Relaxed structures from a DFT study of interstitial Pd in TiO2 (P42/mnm)

They can include metastable forms and reference structures, such as a clean host or a free molecule. Learned potentials proposed many of the starting structures, and made any amorphous part.

A periodic cell (O128PdTi64, charge +4), relaxed in r2SCAN:
193
Lattice="-9.1927 -9.1927 0 9.1927 -9.1927 0 0 -9.1927 11.8124" pbc="T T T"
O 1.201 -16.79 0.001
O -1.372 -15.2 0.002
Ti -0.023 -13.757 0.002
Ti 4.616 -13.755 0.002
O -3.223 -12.381 -0.001
O 1.387 -12.382 0.001
O 5.989 -12.388 -0.001
O -5.796 -10.791 0
O -1.423 -10.581 0.001
O 3.204 -10.596 -0.001
O 7.762 -10.606 0.001
Ti -4.222 -9.269 -0.001
Pd -6.893 -9.195 0
Ti 4.607 -9.207 0.003
Ti 8.819 -9.119 0.002
O -3.165 -7.781 0.001
O 1.393 -7.791 0.002
O 6.02 -7.806 0
O -5.982 -5.992 0.002
O -1.392 -6 0.002
O 3.21 -6.005 0
Ti -0.02 -4.632 -0.001
Ti 4.62 -4.63 -0.001
O 1.386 -3.203 -0.001
O -8.179 -9.995 1.322
O -5.611 -8.392 1.324
O -0.961 -17.501 1.547
Ti -2.323 -16.04 1.482
Ti 2.284 -15.896 1.535
O -3.687 -14.687 1.475
O 0.915 -14.627 1.493
O -5.511 -12.955 1.492
O -0.909 -12.894 1.476
O 3.691 -12.893 1.484
Ti -6.881 -11.687 1.531
Ti -2.253 -11.521 1.489
Ti 2.298 -11.478 1.47
Ti 6.888 -11.534 1.517
O -3.636 -10.079 1.547
O 0.894 -10.09 1.469
O 5.508 -10.097 1.483
O -0.912 -8.291 1.484
O 3.703 -8.298 1.469
Ti -2.281 -6.861 1.515
Ti 2.306 -6.901 1.472
O -3.681 -5.479 1.472
O 0.908 -5.494 1.484
O -0.914 -3.717 1.473
O 1.409 -16.965 2.925
Ti 4.625 -13.764 2.946
O -6.006 -10.616 2.925
O 7.858 -10.615 2.926
Ti 0 -9.191 2.931
Ti 4.614 -9.189 2.93
O -3.261 -7.776 2.928
Ti -0.023 -4.63 2.949
Ti 0.05 -18.346 3.019
O -3.211 -16.966 2.964
O -1.396 -15.177 2.955
O 3.231 -15.193 2.967
Ti -4.575 -13.813 3.01
Ti -0.011 -13.763 3.013
O -7.826 -12.387 2.967
O -3.2 -12.402 2.954
O 1.383 -12.376 2.955
O 6 -12.379 2.968
O -1.383 -10.613 2.964
O 3.199 -10.59 2.951
Ti -4.642 -9.233 3.018
O 1.399 -7.796 2.951
O -1.403 -6.01 2.969
O 3.215 -6.01 2.956
O 0.919 -19.275 4.435
O -0.878 -17.484 4.409
O 3.678 -17.499 4.434
Ti -2.288 -16.079 4.422
O 0.901 -14.686 4.427
O 5.5 -14.685 4.43
O -5.496 -12.894 4.426
O 3.694 -12.889 4.419
O 8.291 -12.897 4.43
Ti -2.312 -11.506 4.425
Ti 2.294 -11.492 4.403
Ti 6.942 -11.46 4.447
O -3.72 -10.098 4.409
O 0.906 -10.083 4.433
O 5.514 -10.086 4.422
O -0.915 -8.302 4.422
O 3.692 -8.303 4.434
Ti -2.343 -6.933 4.447
Ti 2.31 -6.895 4.407
O 0.904 -5.498 4.419
Ti 2.292 -16.095 4.479
O -3.687 -14.688 4.451
O -0.909 -12.892 4.451
Ti -6.88 -11.482 4.473
O -1.397 -19.771 5.914
O -3.199 -17.002 5.899
O 1.391 -16.98 5.911
O -5.995 -15.189 5.909
O -1.4 -15.203 5.92
O 3.199 -15.19 5.905
Ti -4.599 -13.775 5.94
Ti -0.003 -13.81 5.942
Ti 4.6 -13.769 5.871
O -7.794 -12.391 5.904
O -3.197 -12.377 5.919
O 1.398 -12.39 5.908
O 5.997 -12.377 5.894
O -5.987 -10.6 5.911
O -1.397 -10.578 5.898
O 3.207 -10.6 5.903
Ti 0.005 -9.192 5.859
Ti 4.593 -9.197 5.859
O -3.199 -7.81 5.915
O 1.391 -7.787 5.903
O -1.398 -6.011 5.895
Ti 0.003 -4.612 5.873
Ti 0.004 -18.383 5.954
Ti 4.592 -18.388 5.954
Ti -6.908 -16.097 7.34
Ti 2.304 -11.485 7.334
O -0.908 -22.084 7.363
Ti -2.308 -20.694 7.391
Ti 2.286 -20.685 7.406
O -3.717 -19.289 7.404
O 0.905 -19.277 7.379
O -5.514 -17.498 7.379
O -0.917 -17.495 7.391
O 3.691 -17.496 7.38
Ti -2.345 -16.12 7.366
Ti 2.304 -16.088 7.41
Ti 6.909 -16.073 7.388
O -8.292 -14.686 7.388
O -3.694 -14.683 7.383
O 0.903 -14.691 7.394
O 5.506 -14.689 7.363
O -5.499 -12.889 7.394
O -0.902 -12.895 7.384
O 3.696 -12.894 7.386
Ti -2.253 -11.455 7.366
O -3.68 -10.086 7.39
O 0.919 -10.082 7.379
O -0.875 -8.29 7.404
Ti -0.02 -22.96 8.804
O -1.384 -19.807 8.849
Ti -4.646 -18.427 8.795
O 5.981 -16.968 8.85
O -5.962 -15.192 8.847
O -1.403 -15.201 8.845
Ti 4.608 -13.817 8.8
O -3.193 -12.378 8.845
O 1.367 -12.388 8.846
Ti 0.046 -9.154 8.795
O -3.2 -21.596 8.858
O 1.382 -21.57 8.857
O 3.198 -19.784 8.862
Ti -0.017 -18.39 8.884
Ti 4.597 -18.389 8.882
O -7.782 -16.964 8.889
O -3.261 -16.965 8.888
O 1.399 -16.99 8.862
O 3.214 -15.203 8.858
O 7.797 -15.178 8.86
Ti -4.573 -13.758 8.865
Ti -0.028 -13.817 8.868
O -1.335 -10.611 8.885
O 3.188 -10.615 8.888
O 0.916 -23.818 10.322
O -0.908 -22.086 10.339
O 3.689 -22.086 10.33
Ti -2.272 -20.733 10.33
Ti 2.291 -20.679 10.341
O -3.634 -19.271 10.266
O 0.894 -19.282 10.344
O 5.509 -19.289 10.33
O -0.911 -17.483 10.33
O 3.703 -17.49 10.344
O 8.233 -17.501 10.266
Ti 2.298 -16.103 10.343
Ti 6.849 -16.06 10.324
Ti -2.292 -16.047 10.296
Ti -6.907 -15.893 10.282
O -3.682 -14.671 10.34
O 0.906 -14.687 10.33
O 5.505 -14.686 10.338
O 3.682 -12.953 10.321
O -0.914 -12.908 10.341
Ti 2.313 -11.684 10.279
Ti -2.313 -11.527 10.297
O -5.609 -17.585 10.491
O 1.016 -9.996 10.49
Ti -0.01 -18.374 11.81

A periodic cell (O128PdTi64), relaxed in r2SCAN:
193
Lattice="-9.1927 -9.1927 0 9.1927 -9.1927 0 0 -9.1927 11.8124" pbc="T T T"
O 1.388 -12.379 0
O -1.4 -10.59 0.002
Ti -0.001 -9.193 -0.001
O 5.992 -7.796 0.001
O -1.394 -5.975 0.003
Ti -4.59 -4.6 0.001
O -3.205 -3.217 0.003
Pd -6.881 -9.209 0.683
O -0.916 -17.489 1.483
Ti -2.3 -16.066 1.471
Ti 2.284 -15.958 1.502
O -3.681 -14.69 1.468
O 0.903 -14.624 1.494
O -5.503 -12.959 1.494
O -0.919 -12.889 1.469
O 3.692 -12.891 1.472
Ti -6.877 -11.629 1.502
Ti -2.284 -11.507 1.479
Ti 2.298 -11.487 1.478
Ti 6.869 -11.507 1.492
O -3.685 -10.087 1.483
O 0.899 -10.09 1.475
O 5.483 -10.1 1.475
O -0.89 -8.286 1.476
O 3.693 -8.295 1.475
Ti -2.274 -6.879 1.494
Ti 2.297 -6.896 1.473
O -3.704 -5.512 1.485
O 0.902 -5.494 1.471
O -0.895 -3.68 1.485
O -8.493 -10.276 1.563
O -5.303 -8.1 1.57
O -3.2 -16.987 2.949
O -1.401 -10.592 2.949
O 1.395 -7.795 2.949
Ti -0.027 -18.401 2.965
O 1.38 -16.958 2.962
O -1.397 -15.186 2.952
O 3.158 -15.128 2.988
Ti -4.581 -13.815 2.981
Ti -0.012 -13.77 2.98
Ti 4.591 -13.782 2.957
O -7.76 -12.447 2.988
O -3.205 -12.393 2.952
O 1.388 -12.378 2.956
O 5.986 -12.4 2.954
O -5.975 -10.626 2.968
O 3.196 -10.591 2.951
O 7.733 -10.577 2.974
Ti -4.569 -9.178 2.958
Ti 0.003 -9.194 2.955
Ti 4.596 -9.186 2.953
O -3.137 -7.809 2.975
O -1.391 -5.985 2.955
O 3.204 -6.01 2.956
Ti 0.003 -4.604 2.955
O 0.895 -19.291 4.431
O -0.917 -17.494 4.448
O 3.697 -17.48 4.428
Ti -2.294 -16.099 4.428
Ti 2.281 -16.108 4.436
O -3.694 -14.701 4.44
O 0.882 -14.681 4.434
O 5.493 -14.694 4.423
O -5.485 -12.901 4.434
O -0.908 -12.878 4.438
O 3.703 -12.877 4.436
O 8.295 -12.884 4.423
Ti -6.876 -11.47 4.437
Ti -2.312 -11.485 4.43
Ti 2.298 -11.487 4.429
Ti 6.889 -11.493 4.444
O -3.683 -10.084 4.447
O 0.899 -10.092 4.428
O 5.483 -10.099 4.433
O -0.889 -8.288 4.433
O 3.692 -8.295 4.427
Ti -2.294 -6.894 4.445
Ti 2.296 -6.901 4.427
O 0.892 -5.508 4.434
Ti 0.002 -22.969 5.898
O -1.402 -19.788 5.907
Ti -0.006 -18.392 5.915
Ti 4.598 -18.377 5.909
O -3.204 -16.986 5.903
O 1.389 -16.99 5.907
O 5.994 -16.983 5.905
O -6.002 -15.187 5.904
O -1.4 -15.186 5.902
O 3.189 -15.184 5.908
O 7.8 -15.183 5.914
Ti -4.602 -13.786 5.918
Ti -0.006 -13.794 5.914
Ti 4.595 -13.8 5.901
O -7.789 -12.395 5.911
O -3.203 -12.392 5.901
O 1.399 -12.392 5.904
O 5.988 -12.396 5.911
O -5.99 -10.588 5.909
O -1.399 -10.593 5.904
O 3.194 -10.587 5.907
Ti -0.007 -9.19 5.906
Ti 4.599 -9.201 5.902
O 1.397 -7.799 5.906
O -0.907 -22.076 7.372
Ti -2.318 -20.671 7.385
Ti 2.293 -20.685 7.384
O -3.694 -19.278 7.373
O 0.903 -19.282 7.38
O -5.503 -17.478 7.375
O -0.903 -17.488 7.383
O 3.689 -17.488 7.379
Ti -6.907 -16.079 7.371
Ti -2.307 -16.092 7.372
Ti 2.297 -16.085 7.383
Ti 6.912 -16.095 7.384
O -8.3 -14.686 7.381
O -3.7 -14.69 7.385
O 0.896 -14.692 7.381
O 5.5 -14.696 7.372
O -5.499 -12.887 7.382
O -0.903 -12.887 7.384
O 3.7 -12.892 7.38
Ti -2.297 -11.484 7.374
Ti 2.3 -11.499 7.374
O -3.7 -10.09 7.382
O 0.901 -10.1 7.377
O -0.908 -8.3 7.373
Ti -0.01 -22.969 8.837
O -6.01 -15.172 8.839
O -1.388 -15.18 8.846
Ti 4.596 -13.801 8.839
O -3.215 -12.398 8.847
O 1.41 -12.408 8.839
O -3.205 -21.582 8.863
O 1.389 -21.567 8.853
O -1.387 -19.794 8.85
O 3.196 -19.784 8.86
Ti -4.632 -18.352 8.853
Ti -0.004 -18.389 8.86
Ti 4.588 -18.386 8.856
O -7.801 -16.987 8.861
O -3.186 -16.97 8.851
O 1.395 -16.987 8.858
O 5.979 -16.979 8.851
O 3.203 -15.204 8.851
O 7.798 -15.189 8.863
Ti -4.613 -13.801 8.86
Ti 0.012 -13.776 8.857
O -1.417 -10.605 8.851
O 3.2 -10.591 8.861
Ti 0.023 -9.219 8.858
O 0.917 -23.817 10.307
O -0.911 -22.077 10.336
O 3.69 -22.086 10.338
Ti -2.296 -20.689 10.331
Ti 2.296 -20.683 10.334
O 0.899 -19.284 10.337
O 5.481 -19.292 10.33
O -3.633 -19.245 10.294
O -5.45 -17.457 10.308
O -0.891 -17.479 10.331
O 3.692 -17.487 10.336
O 8.231 -17.523 10.3
Ti -6.924 -16.058 10.326
Ti -2.271 -16.061 10.306
Ti 2.292 -16.09 10.332
Ti 6.874 -16.09 10.327
O -3.697 -14.693 10.333
O 0.9 -14.684 10.337
O 5.505 -14.694 10.334
O 3.672 -12.96 10.305
O -0.904 -12.884 10.332
Ti -2.333 -11.514 10.307
Ti 2.322 -11.516 10.329
O 0.848 -10.121 10.308
O 1.198 -25.968 11.734
O -5.779 -20.015 11.726
O -1.381 -24.39 11.802
Ti -0.005 -22.966 11.795
O -3.22 -21.574 11.8
O 3.195 -19.784 11.811
O 7.726 -19.786 11.796
Ti -4.432 -18.369 11.782
Ti 4.592 -18.387 11.811
Ti 9.032 -18.406 11.788
O -3.134 -16.982 11.798
O 1.397 -16.987 11.811
O -5.996 -15.183 11.805
O 3.205 -15.2 11.811
Ti -0.012 -13.785 11.81
Ti 4.601 -13.803 11.796
O 1.395 -12.394 11.806

A periodic cell (O128PdTi64, charge +1, atomic moments summing to 1 μB), relaxed in r2SCAN:
193
Lattice="-9.1927 -9.1927 0 9.1927 -9.1927 0 0 -9.1927 11.8124" pbc="T T T"
O -1.377 -15.197 0.001
Ti -4.613 -13.778 0.016
O 1.392 -12.384 0
O -5.758 -10.834 0.008
O 7.712 -10.596 0.002
Ti -4.282 -9.217 -0.001
Ti 4.592 -9.199 0.007
Ti 8.883 -9.167 0.002
O 1.398 -7.791 0
O 5.994 -7.796 0.001
O -5.987 -6.009 0.004
O -1.388 -5.969 -0.001
O 3.205 -6.002 -0.001
Ti -4.585 -4.603 0.005
O -3.207 -3.223 0
O -0.961 -17.496 1.523
Ti -2.324 -16.043 1.479
Ti 2.269 -15.991 1.51
O -3.692 -14.682 1.468
O 0.922 -14.629 1.504
O -5.525 -12.951 1.504
O -0.904 -12.893 1.466
O 3.689 -12.899 1.474
Ti -6.907 -11.557 1.499
Ti -2.243 -11.521 1.482
Ti 2.298 -11.486 1.472
Ti 6.858 -11.536 1.517
O -8.417 -10.184 1.525
O -3.624 -10.069 1.518
O 0.903 -10.091 1.472
O 5.482 -10.103 1.479
O -5.441 -8.273 1.453
O -0.892 -8.284 1.48
O 3.693 -8.295 1.473
Ti -2.246 -6.86 1.512
Ti 2.3 -6.892 1.473
O -3.695 -5.502 1.479
O 0.907 -5.489 1.471
O -0.9 -3.685 1.484
O 1.406 -17 2.924
O -1.398 -15.179 2.948
O -3.199 -12.394 2.946
O -6.008 -10.581 2.925
Ti 0.014 -9.198 2.95
Ti 4.599 -9.186 2.948
O 1.397 -7.793 2.95
Ti 0.027 -18.427 2.959
O -3.211 -16.974 2.957
O 3.182 -15.174 2.967
Ti -4.589 -13.799 2.986
Ti -0.014 -13.761 2.987
Ti 4.59 -13.795 2.951
O -7.768 -12.421 2.976
O 1.388 -12.375 2.958
O 5.979 -12.405 2.964
O -1.382 -10.606 2.957
O 3.197 -10.593 2.952
O 7.754 -10.601 2.965
Ti -4.633 -9.164 2.952
O -3.19 -7.777 2.95
O -1.385 -5.988 2.965
O 3.206 -6.009 2.96
Ti 0.021 -4.602 2.954
O 0.901 -19.296 4.44
O -0.909 -17.489 4.449
O 3.694 -17.48 4.431
Ti -2.274 -16.103 4.421
O -3.695 -14.694 4.441
O 0.893 -14.69 4.425
O 5.49 -14.694 4.426
O -5.484 -12.884 4.431
O -0.901 -12.881 4.443
O 3.693 -12.887 4.428
O 8.298 -12.888 4.423
Ti -2.331 -11.482 4.422
Ti 2.296 -11.49 4.419
Ti 6.907 -11.482 4.445
O -3.698 -10.089 4.428
O 0.905 -10.086 4.434
O 5.492 -10.093 4.429
O -0.9 -8.296 4.426
O 3.691 -8.297 4.429
Ti -2.316 -6.912 4.441
Ti 2.308 -6.9 4.422
O 0.899 -5.502 4.431
Ti 2.282 -16.098 4.455
Ti -6.875 -11.484 4.451
O -1.398 -19.788 5.909
Ti -4.584 -18.389 5.898
Ti -0.012 -18.381 5.913
O -3.198 -16.983 5.903
O 1.395 -16.99 5.904
O -6.001 -15.187 5.909
O -1.394 -15.183 5.904
O 3.19 -15.19 5.9
Ti -4.587 -13.794 5.92
Ti -0.004 -13.793 5.92
Ti 4.601 -13.785 5.892
Ti 9.183 -13.785 5.891
O -7.787 -12.391 5.902
O -3.196 -12.39 5.907
O 1.406 -12.388 5.912
O 5.991 -12.395 5.908
O -5.989 -10.589 5.906
O -1.401 -10.587 5.902
O 3.202 -10.588 5.907
Ti -4.583 -9.199 5.914
Ti -0.013 -9.188 5.898
O -3.195 -7.799 5.909
O 1.393 -7.797 5.906
O -1.399 -5.995 5.905
O -0.901 -22.077 7.371
Ti -2.322 -20.668 7.391
Ti 2.288 -20.678 7.389
O -3.687 -19.281 7.364
O 0.905 -19.281 7.382
O -5.497 -17.474 7.372
O -0.896 -17.485 7.383
O 3.692 -17.491 7.378
Ti -6.914 -16.095 7.359
Ti -2.31 -16.096 7.366
Ti 2.3 -16.089 7.392
Ti 6.927 -16.096 7.39
O -8.304 -14.694 7.38
O -3.701 -14.69 7.389
O 0.903 -14.69 7.383
O 5.497 -14.697 7.369
O -5.494 -12.883 7.38
O -0.893 -12.883 7.385
O 3.704 -12.888 7.386
Ti -2.279 -11.473 7.371
Ti 2.315 -11.479 7.356
O -3.695 -10.089 7.386
O 0.904 -10.098 7.38
O -0.898 -8.296 7.383
Ti -0.006 -22.972 8.825
O -3.157 -16.976 8.847
O -6.021 -15.155 8.835
O -1.382 -15.173 8.847
Ti 4.61 -13.816 8.824
O -3.211 -12.396 8.847
O 1.416 -12.404 8.844
O -3.198 -21.592 8.864
O 1.391 -21.57 8.852
O -1.385 -19.797 8.854
O 3.199 -19.784 8.862
Ti -0.003 -18.392 8.863
Ti 4.583 -18.379 8.862
Ti -4.621 -18.343 8.854
O -7.78 -16.996 8.886
O 1.399 -16.985 8.86
O 5.979 -16.972 8.855
O 3.209 -15.204 8.854
O 7.796 -15.184 8.865
Ti -4.614 -13.78 8.856
Ti 0.008 -13.783 8.86
O -1.406 -10.607 8.861
O 3.192 -10.578 8.888
Ti 0.037 -9.219 8.86
O 0.928 -23.821 10.309
O -0.903 -22.088 10.344
O 3.691 -22.089 10.34
Ti -2.272 -20.728 10.332
Ti 2.296 -20.686 10.337
O -3.633 -19.272 10.289
O 0.903 -19.284 10.338
O 5.489 -19.294 10.332
O -0.885 -17.475 10.333
O 3.694 -17.486 10.34
O 8.223 -17.508 10.295
O -5.374 -17.393 10.287
Ti 2.298 -16.091 10.339
Ti 6.841 -16.057 10.329
Ti -6.878 -16.017 10.31
Ti -2.261 -16.04 10.295
O -3.695 -14.7 10.328
O 0.909 -14.678 10.338
O 5.501 -14.685 10.345
O 3.674 -12.952 10.307
O -0.9 -12.882 10.332
Ti 2.328 -11.586 10.301
Ti -2.348 -11.522 10.301
O 0.844 -10.114 10.357
O 1.169 -25.945 11.803
Ti 0.017 -22.992 11.795
O -3.219 -21.573 11.811
O -1.397 -19.782 11.811
O 3.198 -19.787 11.811
Pd -6.891 -18.391 11.809
Ti 0.005 -18.378 11.805
O -3.115 -16.98 11.81
Ti -0.01 -13.78 11.806
O 1.391 -12.375 11.808

A periodic cell (O128PdTi64, charge +3, atomic moments summing to 0.9 μB), relaxed in r2SCAN:
193
Lattice="-9.1927 -9.1927 0 9.1927 -9.1927 0 0 -9.1927 11.8124" pbc="T T T"
O 1.199 -16.793 0
O -1.378 -15.201 0
Ti -0.007 -13.777 0.001
O 1.39 -12.383 0
O -1.412 -10.585 -0.001
O 7.733 -10.603 -0.001
Pd -6.895 -9.193 0
Ti 4.6 -9.203 0.003
Ti 8.834 -9.142 0.004
O -3.138 -7.783 0
O 1.394 -7.79 0
O 6.007 -7.801 0.001
O -5.983 -5.998 0
O -1.391 -5.985 0
O 3.205 -6.003 -0.001
Ti -4.578 -4.579 0
Ti -0.02 -4.613 -0.001
O -8.269 -10.052 1.394
O -5.535 -8.34 1.383
O -0.966 -17.5 1.54
Ti -2.328 -16.04 1.48
Ti 2.297 -15.926 1.533
O -3.693 -14.682 1.47
O 0.917 -14.633 1.495
O -5.515 -12.946 1.494
O -0.904 -12.896 1.471
O 3.692 -12.893 1.479
Ti -6.895 -11.654 1.53
Ti -2.249 -11.519 1.486
Ti 2.299 -11.48 1.472
Ti 6.875 -11.535 1.518
O -3.633 -10.076 1.536
O 0.897 -10.089 1.47
O 5.498 -10.098 1.481
O -0.902 -8.288 1.483
O 3.699 -8.296 1.47
Ti -2.264 -6.858 1.513
Ti 2.301 -6.897 1.473
O -3.687 -5.488 1.476
O 0.905 -5.493 1.48
O -0.91 -3.705 1.479
O 1.412 -16.978 2.924
Ti 4.613 -13.768 2.949
O -3.199 -12.4 2.95
O -6.01 -10.599 2.924
O 7.827 -10.613 2.938
Ti 0.005 -9.194 2.941
Ti 4.607 -9.185 2.939
O -3.235 -7.773 2.937
Ti 0.058 -18.378 2.988
O -3.214 -16.968 2.961
O -1.399 -15.176 2.952
O 3.213 -15.178 2.975
Ti -4.576 -13.812 3.001
Ti -0.014 -13.764 3.004
O -7.807 -12.402 2.975
O 1.385 -12.377 2.955
O 5.992 -12.386 2.97
O -1.383 -10.609 2.961
O 3.197 -10.59 2.952
Ti -4.644 -9.196 2.986
O 1.399 -7.795 2.951
O -1.396 -6.001 2.971
O 3.211 -6.008 2.956
Ti -0.01 -4.624 2.955
O 0.912 -19.282 4.435
O -0.885 -17.486 4.416
O 3.684 -17.489 4.433
Ti -2.277 -16.094 4.418
O -3.691 -14.689 4.446
O 0.896 -14.688 4.427
O 5.497 -14.687 4.429
O -5.492 -12.889 4.426
O -0.908 -12.888 4.445
O 3.694 -12.886 4.425
O 8.292 -12.893 4.429
Ti -2.325 -11.493 4.421
Ti 2.292 -11.49 4.406
Ti 6.931 -11.465 4.45
O -3.715 -10.092 4.413
O 0.904 -10.084 4.434
O 5.508 -10.088 4.424
O -0.912 -8.298 4.424
O 3.691 -8.301 4.434
Ti -2.334 -6.926 4.449
Ti 2.312 -6.897 4.41
O 0.901 -5.5 4.426
Ti 2.285 -16.095 4.476
Ti -6.873 -11.482 4.47
O -1.398 -19.775 5.913
Ti -0.007 -18.379 5.936
Ti 4.6 -18.39 5.935
O -3.2 -16.996 5.898
O 1.39 -16.984 5.909
O -5.999 -15.188 5.908
O -1.401 -15.195 5.912
O 3.195 -15.188 5.904
Ti -4.596 -13.782 5.93
Ti -0.008 -13.802 5.932
Ti 4.603 -13.776 5.879
O -7.792 -12.39 5.903
O -3.199 -12.381 5.912
O 1.399 -12.39 5.907
O 5.995 -12.383 5.899
O -5.988 -10.595 5.909
O -1.4 -10.579 5.897
O 3.204 -10.595 5.903
Ti -0.006 -9.188 5.876
Ti 4.602 -9.2 5.876
O -3.198 -7.806 5.913
O 1.39 -7.79 5.902
O -1.399 -6.004 5.9
Ti -0.002 -4.603 5.882
Ti -6.917 -16.096 7.341
Ti 2.309 -11.484 7.335
O -0.907 -22.081 7.366
Ti -2.321 -20.676 7.393
Ti 2.282 -20.681 7.401
O -3.713 -19.285 7.395
O 0.904 -19.278 7.378
O -5.51 -17.488 7.376
O -0.913 -17.49 7.387
O 3.69 -17.493 7.377
Ti -2.337 -16.113 7.361
Ti 2.303 -16.088 7.405
Ti 6.919 -16.085 7.389
O -8.299 -14.689 7.386
O -3.698 -14.686 7.382
O 0.9 -14.692 7.387
O 5.502 -14.691 7.366
O -5.5 -12.885 7.386
O -0.903 -12.89 7.383
O 3.699 -12.89 7.384
Ti -2.265 -11.459 7.362
O -3.687 -10.087 7.387
O 0.91 -10.09 7.378
O -0.883 -8.293 7.399
Ti -0.022 -22.96 8.811
Ti -4.656 -18.393 8.823
O -5.984 -15.176 8.836
O -1.398 -15.191 8.841
Ti 4.608 -13.814 8.807
O -3.202 -12.385 8.841
O 1.382 -12.4 8.837
Ti 0.046 -9.189 8.825
O -3.199 -21.595 8.86
O 1.384 -21.571 8.855
O -1.384 -19.803 8.851
O 3.196 -19.783 8.86
Ti -0.013 -18.393 8.873
Ti 4.589 -18.384 8.87
O -7.781 -16.979 8.888
O -3.232 -16.965 8.874
O 1.398 -16.988 8.86
O 5.978 -16.969 8.85
O 3.209 -15.2 8.856
O 7.794 -15.178 8.862
Ti -4.588 -13.761 8.857
Ti -0.019 -13.81 8.862
O -1.364 -10.612 8.874
O 3.183 -10.6 8.887
O 0.917 -23.826 10.318
O -0.904 -22.089 10.341
O 3.689 -22.085 10.332
Ti -2.27 -20.731 10.33
Ti 2.293 -20.681 10.338
O -3.632 -19.271 10.271
O 0.896 -19.282 10.341
O 5.496 -19.29 10.329
O -0.903 -17.48 10.331
O 3.697 -17.489 10.342
O 8.228 -17.502 10.275
Ti 2.295 -16.098 10.339
Ti 6.843 -16.059 10.324
Ti -2.281 -16.044 10.293
Ti -6.895 -15.924 10.281
O -3.689 -14.68 10.333
O 0.903 -14.684 10.332
O 5.498 -14.683 10.34
O -0.911 -12.896 10.335
O 3.678 -12.945 10.316
Ti 2.297 -11.652 10.278
Ti -2.334 -11.526 10.297
O -5.521 -17.526 10.418
O 0.937 -10.046 10.429
O -3.22 -21.57 11.811
O -5.797 -19.978 11.811
O 3.2 -19.787 11.811
Ti -4.239 -18.437 11.807
Ti -0.005 -18.375 11.808
Ti 4.602 -13.802 11.811
O -3.207 -12.4 11.811
O 1.385 -12.387 11.811

A periodic cell (O52PdTi26), relaxed in r2SCAN:
79
Lattice="9.1927 0 -2.9531 0 4.5963 -8.8593 4.5963 9.1927 0" pbc="T T T"
O 8.255 5.482 -10.336
Ti 6.866 6.869 -10.303
O 10.052 8.239 -10.344
O 8.13 9.938 -10.278
Ti 11.617 11.492 -10.32
O 10.215 13.033 -10.265
Ti 4.602 4.561 -8.885
Ti 9.234 4.598 -8.894
O 1.37 5.99 -8.883
O 10.583 5.989 -8.868
O 3.17 7.805 -8.877
O 7.785 7.751 -8.853
Ti 4.574 9.171 -8.886
Ti 9.182 9.2 -8.895
O 10.57 10.591 -8.912
O 7.774 12.379 -8.904
O 12.434 12.363 -8.853
O 5.959 6.034 -8.842
O 5.931 10.611 -8.838
O 0.88 3.711 -7.413
O 5.486 3.708 -7.397
O 3.665 5.5 -7.39
O 8.263 5.481 -7.409
Ti 2.353 6.884 -7.395
Ti 6.892 6.894 -7.394
Ti 11.461 6.897 -7.393
O 5.493 8.293 -7.397
O 10.078 8.279 -7.4
O 3.742 10.099 -7.37
O 8.271 10.095 -7.42
O 12.859 10.074 -7.406
Ti 6.946 11.489 -7.39
Ti 11.461 11.485 -7.408
O 7.78 3.151 -5.954
O 10.556 10.623 -5.959
O 3.173 3.21 -5.933
Ti 4.591 4.622 -5.916
Ti 9.131 4.631 -5.935
O 5.945 6.015 -5.919
O 10.546 6.003 -5.895
O 3.171 7.788 -5.925
O 7.797 7.777 -5.89
Ti 4.628 9.178 -5.917
Ti 9.183 9.151 -5.93
O 5.994 10.586 -5.92
Ti 6.856 2.29 -4.504
O 10.058 3.629 -4.49
O 0.897 3.691 -4.457
O 5.486 3.703 -4.462
O 8.184 5.357 -4.519
O 5.438 8.271 -4.455
O 10.158 8.423 -4.523
O 8.291 10.149 -4.485
O 12.846 10.088 -4.459
Ti 2.231 2.324 -4.448
O 3.669 5.481 -4.436
Ti 6.857 6.887 -4.431
Ti 11.467 6.869 -4.424
Ti 9.171 0.025 -2.971
O 1.387 1.367 -2.978
O 5.957 1.45 -2.971
O 7.781 3.127 -2.977
O 3.184 3.188 -2.963
Ti 9.179 4.355 -3.007
Ti 4.548 4.558 -2.971
O 10.834 5.756 -2.983
O 5.992 5.978 -2.976
O 3.188 7.766 -2.981
O 12.35 7.805 -2.968
O 7.536 8.015 -2.975
Ti 4.511 9.17 -2.992
Ti 9.165 9.362 -3.025
Pd 9.173 6.858 -2.616
O 3.693 0.931 -1.479
Ti 2.267 2.239 -1.51
O 5.492 3.696 -1.483
O 3.737 5.507 -1.519
Ti 6.735 6.867 -1.455
O 5.399 8.27 -1.469
